Relaxed structures: Co4HfZrSi4

The amount of Ge in Co4HfZrSi4 was varied, by putting it in place of one Si atom (site 1 of 2) in cells of 30 and 10 atoms. In each cell the atoms and the lattice relaxed.

Ge substituting for Si (site 1 of 2) in Co4HfZrSi4 (Cmmm), 8.33% Ge, relaxed in PBE (VASP):
30
Lattice="5.2943 0 -5.2932 -2.6443 -4.8353 -5.2904 -2.6443 4.8353 -5.2904" pbc="T T T"
Si 0.005 -1.172 -13.228
Si 0.005 1.179 -13.228
Co 1.325 -2.415 -11.903
Co 1.328 2.42 -11.902
Si -2.642 -1.24 -10.582
Si 2.646 -1.168 -10.58
Hf 0.029 -0.014 -10.587
Ge -2.642 1.129 -10.582
Si 2.645 1.174 -10.582
Hf 2.625 4.821 -10.58
Co -1.313 -2.429 -9.257
Co 1.326 -2.415 -9.264
Co 1.328 2.421 -9.263
Co -1.307 2.455 -9.248
Si 0.003 -1.168 -7.946
Zr -2.646 -0.012 -7.913
Zr 2.649 0.002 -7.938
Si 0 1.18 -7.947
Co -1.334 -2.38 -6.625
Co 1.339 -2.384 -6.629
Co -1.327 2.406 -6.616
Co 1.332 2.407 -6.621
Si 2.652 -1.168 -5.296
Hf 0.002 0.013 -5.291
Si 2.653 1.174 -5.294
Co -1.335 -2.384 -3.953
Co -1.328 2.407 -3.962
Zr 2.649 -0.012 -2.67
Si 0.001 -1.168 -2.636
Si 0.004 1.18 -2.636

Ge substituting for Si (site 1 of 2) in Co4HfZrSi4 (Cmmm), 25% Ge, relaxed in PBE (VASP):
10
Lattice="0 0 5.3121 5.3109 0 0 2.6555 4.868 0" pbc="T T T"
Ge 2.655 1.139 0
Si 5.311 3.631 0
Hf 2.655 4.849 0
Co 3.988 2.462 1.348
Co 6.634 2.462 1.348
Si 5.311 1.193 2.656
Si 2.655 3.707 2.656
Zr 5.311 4.841 2.656
Co 3.988 2.462 3.964
Co 6.634 2.462 3.964
